Relaxed structures: Li2AgP

Films of Li2AgP with (0001) faces were cut to different thicknesses. Each has the bulk's composition, and bare surfaces. Indices refer to the conventional cell of the ordered crystal (P63/mmc). The in-plane lattice was held at the bulk's, and all atoms relaxed.

Li2AgP (P63/mmc), relaxed in PBE (VASP):
{"group": "P6_3/mmc", "cell": {"a": 4.352, "c": 7.661}, "sites": [["Ag", "2b", 0, 0, 0.25], ["Li", "4f", "1/3", "2/3", 0.0804], ["P", "2d", "1/3", "2/3", 0.75]]}

Li2AgP (P63/mmc), relaxed in PW91 (GPAW):
{"group": "P6_3/mmc", "cell": {"a": 4.36, "c": 7.7}, "sites": [["Ag", "2b", 0, 0, 0.25], ["Li", "4f", "1/3", "2/3", 0.0802], ["P", "2d", "1/3", "2/3", 0.75]]}

Li2AgP (P63/mmc), relaxed in PBEsol (SIESTA):
{"group": "P6_3/mmc", "cell": {"a": 4.32, "c": 7.632}, "sites": [["Ag", "2b", 0, 0, 0.25], ["Li", "4f", "1/3", "2/3", 0.079], ["P", "2d", "1/3", "2/3", 0.75]]}

The (0001) surface of Li2AgP (P63/mmc), 3.8 Å film, relaxed in PBE (VASP):
4
Lattice="4.3524 0 0 -2.1762 3.7692 0 0 0 15.599" pbc="T T F"
Li 0 2.513 6.569
Ag 0 0 7.799
P 2.176 1.256 7.799
Li 0 2.513 9.03

The (0001) surface of Li2AgP (P63/mmc), 3.8 Å film, relaxed in PW91 (GPAW):
4
Lattice="4.3597 0 0 -2.1798 3.7756 0 0 0 15.599" pbc="T T F"
Li 0 2.517 6.562
Ag 0 0 7.799
P 2.18 1.259 7.799
Li 0 2.517 9.037

The (0001) surface of Li2AgP (P63/mmc), 3.8 Å film, relaxed in PBEsol (SIESTA):
4
Lattice="4.3201 0 0 -2.16 3.7413 0 0 0 15.599" pbc="T T F"
Li 0 2.494 6.52
Ag 0 0 7.799
P 2.16 1.247 7.799
Li 0 2.494 9.079

The (0001) surface of Li2AgP (P63/mmc), 7.7 Å film, relaxed in PBE (VASP):
8
Lattice="4.3524 0 0 -2.1762 3.7692 0 0 0 19.4293" pbc="T T F"
Li 0 2.513 6.65
P 2.176 1.256 7.714
Ag 0 0 7.879
Li 0 2.513 9.17
Li 2.176 1.256 10.259
Ag 0 0 11.551
P 0 2.513 11.715
Li 2.176 1.256 12.78

The (0001) surface of Li2AgP (P63/mmc), 7.7 Å film, relaxed in PW91 (GPAW):
8
Lattice="4.3597 0 0 -2.1798 3.7756 0 0 0 19.4293" pbc="T T F"
Li 0 2.517 6.632
P 2.18 1.259 7.706
Ag 0 0 7.873
Li 0 2.517 9.17
Li 2.18 1.259 10.26
Ag 0 0 11.556
P 0 2.517 11.724
Li 2.18 1.259 12.797

The (0001) surface of Li2AgP (P63/mmc), 7.7 Å film, relaxed in PBEsol (SIESTA):
8
Lattice="4.3201 0 0 -2.16 3.7413 0 0 0 19.4293" pbc="T T F"
Li 0 2.494 6.652
P 2.16 1.247 7.711
Ag 0 0 8.086
Li 0 2.494 9.215
Li 2.16 1.247 10.215
Ag 0 0 11.343
P 0 2.494 11.718
Li 2.16 1.247 12.777

The (0001) surface of Li2AgP (P63/mmc), 11.5 Å film, relaxed in PBE (VASP):
12
Lattice="4.3524 0 0 -2.1762 3.7692 0 0 0 23.2597" pbc="T T F"
Li 0 2.513 6.625
P 2.176 1.256 7.721
Ag 0 0 7.837
Li 0 2.513 9.137
Li 2.176 1.256 10.314
Ag 0 0 11.63
P 0 2.513 11.63
Li 2.176 1.256 12.945
Li 0 2.513 14.123
Ag 0 0 15.423
P 2.176 1.256 15.538
Li 0 2.513 16.634

The (0001) surface of Li2AgP (P63/mmc), 11.5 Å film, relaxed in PW91 (GPAW):
12
Lattice="4.3597 0 0 -2.1798 3.7756 0 0 0 23.2597" pbc="T T F"
Li 0 2.517 6.598
P 2.18 1.259 7.705
Ag 0 0 7.813
Li 0 2.517 9.125
Li 2.18 1.259 10.307
Ag 0 0 11.63
P 0 2.517 11.63
Li 2.18 1.259 12.953
Li 0 2.517 14.135
Ag 0 0 15.446
P 2.18 1.259 15.554
Li 0 2.517 16.661

The (0001) surface of Li2AgP (P63/mmc), 11.5 Å film, relaxed in PBEsol (SIESTA):
12
Lattice="4.3201 0 0 -2.16 3.7413 0 0 0 23.2597" pbc="T T F"
Li 0 2.494 6.623
P 2.16 1.247 7.74
Ag 0 0 8.01
Li 0 2.494 9.172
Li 2.16 1.247 10.301
Ag 0 0 11.63
P 0 2.494 11.63
Li 2.16 1.247 12.959
Li 0 2.494 14.087
Ag 0 0 15.25
P 2.16 1.247 15.52
Li 0 2.494 16.637

The (0001) surface of Li2AgP (P63/mmc), 15.3 Å film, relaxed in PBE (VASP):
16
Lattice="4.3524 0 0 -2.1762 3.7692 0 0 0 27.09" pbc="T T F"
Li 0 2.513 6.628
P 2.176 1.256 7.71
Ag 0 0 7.856
Li 0 2.513 9.148
Li 2.176 1.256 10.297
Ag 0 0 11.573
P 0 2.513 11.644
Li 2.176 1.256 12.915
Li 0 2.513 14.175
P 2.176 1.256 15.446
Ag 0 0 15.517
Li 0 2.513 16.793
Li 2.176 1.256 17.942
Ag 0 0 19.234
P 0 2.513 19.38
Li 2.176 1.256 20.462

The (0001) surface of Li2AgP (P63/mmc), 15.3 Å film, relaxed in PW91 (GPAW):
16
Lattice="4.3597 0 0 -2.1798 3.7756 0 0 0 27.09" pbc="T T F"
Li 0 2.517 6.595
P 2.18 1.259 7.689
Ag 0 0 7.821
Li 0 2.517 9.126
Li 2.18 1.259 10.284
Ag 0 0 11.567
P 0 2.517 11.635
Li 2.18 1.259 12.913
Li 0 2.517 14.177
Ag 0 0 15.523
P 2.18 1.259 15.455
Li 0 2.517 16.806
Li 2.18 1.259 17.964
Ag 0 0 19.269
P 0 2.517 19.401
Li 2.18 1.259 20.495

The (0001) surface of Li2AgP (P63/mmc), 15.3 Å film, relaxed in PBEsol (SIESTA):
16
Lattice="4.3201 0 0 -2.16 3.7413 0 0 0 27.09" pbc="T T F"
Li 0 2.494 6.659
P 2.16 1.247 7.738
Ag 0 0 8.09
Li 0 2.494 9.214
Li 2.16 1.247 10.269
Ag 0 0 11.419
P 0 2.494 11.678
Li 2.16 1.247 12.892
Li 0 2.494 14.198
P 2.16 1.247 15.412
Ag 0 0 15.671
Li 0 2.494 16.821
Li 2.16 1.247 17.876
Ag 0 0 19
P 0 2.494 19.352
Li 2.16 1.247 20.431
